Computed properties of Zr4Ga4Te3S (I4mm)

Zr4Ga4Te3S was built from ZrGaSe (P4/nmm) by replacing Se by Te, then replacing 25% of the Te by S in an ordered pattern.

Method
We optimised the atoms and lattice with plane-wave r2SCAN in VASP, keeping the symmetry. For comparison we relaxed it with PBEsol (VASP) and WC (GPAW).

Computing times, on virtual CPUs of a shared Intel Xeon server
Method | k-points | One run
r2SCAN (VASP) | 6×6×6 | not given
PBEsol (VASP) | 6×6×6 | not given
WC (GPAW) | 6×6×6 | 2.9 min on 6 CPUs
SCAN (GPAW) | 6×6×6 | 9.3 min on 8 CPUs
One run is the wall time to compute the 12-atom cell from scratch, at fixed geometry with those k-points, plus any analysis of its bands, orbitals and charges, which differs between methods.

The formation energy's elemental references include the S8 molecule. Optical values are for the mean permittivity over polarisations, from direct transitions, broadened by 0.1 eV or more, and lack excitons, local fields and phonons. They have a k-mesh of their own (8×8×8), which can leave them a few per cent off. Free electrons have Gaussian fillings of 0.2 eV here, and an assumed damping of 0.1 eV. In tests on known metals, the reflectance of orange or red light was typically 5 points off, but up to 30 in coloured ones such as copper and gold. In tests on known crystals, the index and extinction at 193 nm were typically 0.1 off, and at times 0.6. The density of states is a broadened average over interpolated bands, and can be 20% or more from the value at the Fermi level itself.

Structure
The crystal is tetragonal (I4mm). Its primitive cell in extended XYZ format, in Å:
12
Lattice="-3.7756 3.7756 0 -3.7756 -3.7756 0 3.7756 0 8.9703" pbc="T T T"
Ga -3.751 0 8.942
Ga -0.025 0 8.942
Ga -1.888 1.863 8.942
Ga -1.888 -1.863 8.942
S 1.888 0 6.048
Te -1.888 0 5.541
Te -3.776 -1.888 3.366
Te -3.776 1.888 3.366
Zr -5.663 0 2.226
Zr -1.888 0 2.173
Zr 0 1.888 6.638
Zr 0 -1.888 6.638

Stability
Its r2SCAN energy of mixing from ZrGaTe and ZrGaS in the P4/nmm structure is +51 meV/atom.

Properties
Property | Method and value
Formation energy (eV/atom) | r2SCAN gives −0.839, PBEsol gives −0.800, WC gives −0.806
Volume per atom (Å³) | r2SCAN gives 21.31, PBEsol gives 20.46, WC gives 20.50
Reflectance at 589 nm (%) | r2SCAN gives 37.9, PBEsol gives 40.6
Refractive index at 589 nm | r2SCAN gives 3.28, PBEsol gives 3.36
Extinction coefficient at 193 nm | r2SCAN gives 2.30, PBEsol gives 2.49
Density of states within 0.4 eV of E_F (states/eV per atom) | r2SCAN gives 0.47, PBEsol gives 0.50, WC gives 0.50

It has no band gap in r2SCAN, and the states at the Fermi level are mainly Zr d and Ga p.